Crystal record: Cs2Mg2Zn6As3P3 (C2)

Cs2Mg2Zn6As3P3 was built from CsCdZn3As3 (Pmm2) by replacing Cd by Mg, then replacing 50% of the As by P in an ordered pattern.

The geometry is from r2SCAN (VASP, 450 eV cutoff) under symmetry constraints. Single-point runs followed with the hybrid HSE06 (VASP).

Computing times, on virtual CPUs of a shared AMD EPYC server
Method | k-points | One run
r2SCAN (VASP) | 4×4×4 | not given
r2SCAN (GPAW) | 4×4×4 | 60 min on 8 CPUs
mBJ (VASP) | 4×4×4 | not given
r2SCAN-L (VASP) | 4×4×4 | not given
r2SCAN0 (VASP) | 3×3×3 | not given
HSE06 (VASP) | 3×3×3 | not given
One run is the wall time to compute the 16-atom cell from scratch, at fixed geometry with those k-points, plus any analysis of its bands, orbitals and charges, which differs between methods. Semilocal runs correct the energies, forces and stresses of HSE06 (VASP) for a coarse k-mesh, and a single run's time leaves them out.

The formation energy's elemental references include orthorhombic P. The HSE06 k-mesh is coarse, which can put its gap about 0.05 eV off.

The crystal is monoclinic (C2). Its primitive cell in fractional coordinates:
a, b, c = 5.922, 5.914, 11.374 Å; α, β, γ = 104.72°, 104.75°, 91.29°
Zn 0.4235 0.9187 0.3482
Zn 0.9248 0.4295 0.3482
Zn 0.5701 0.0825 0.6579
Zn 0.0877 0.5753 0.6579
Zn 0.0844 0.077 0.6577
Zn 0.5733 0.5807 0.6577
P 0.2546 0.2546 0.5092
P 0.1157 0.6157 0.2313
P 0.3874 0.8874 0.7747
As 0.7539 0.7539 0.5077
As 0.6102 0.1102 0.2203
As 0.8918 0.3918 0.7837
Mg 0.9343 0.9331 0.3561
Mg 0.4218 0.423 0.3561
Cs 0.0002 0.0002 0.0004
Cs 0.501 0.501 0.002

Band gap (eV): r2SCAN gives 0.72, HSE06 gives 1.17
Formation energy (eV/atom): r2SCAN gives −0.515
Volume per atom (Å³): r2SCAN gives 23.18
Harmonic-mean electron mass (m_e): r2SCAN gives 0.241, HSE06 gives 0.240

In r2SCAN the gap is direct in this ordered cell; the valence edge is mainly As p and P p; the conduction edge is mainly Zn s. r2SCAN0 typically makes a semiconductor's gap 0.7 eV too wide. The hybrid r2SCAN0 in the program VASP disagrees on the band gap, giving 2.03 eV. LDA in the program GPAW disagrees on the band gap, giving 0.24 eV.

At 0 K, the machine-learned potential SevenNet-l3i5 finds a vibration that is very soft or unstable.